Relaxed structures: ZrMoN2

In ZrMoN2 at 7.5 GPa, every Mo atom was replaced by V or W. Each began in the structure of ZrMoN2, and the atoms and the lattice relaxed at 7.5 GPa within its symmetry.

ZrVN2 (P-6m2), at 7.5 GPa, relaxed in PBEsol (VASP):
{"group": "P-6m2", "cell": {"a": 2.926, "c": 5.284}, "sites": [["N", "2i", "2/3", "1/3", 0.2725], ["V", "1d", "1/3", "2/3", 0.5], ["Zr", "1a", 0, 0, 0]]}

ZrWN2 (P-6m2), at 7.5 GPa, relaxed in PBEsol (VASP):
{"group": "P-6m2", "cell": {"a": 2.932, "c": 5.675}, "sites": [["N", "2i", "2/3", "1/3", 0.276], ["W", "1d", "1/3", "2/3", 0.5], ["Zr", "1a", 0, 0, 0]]}
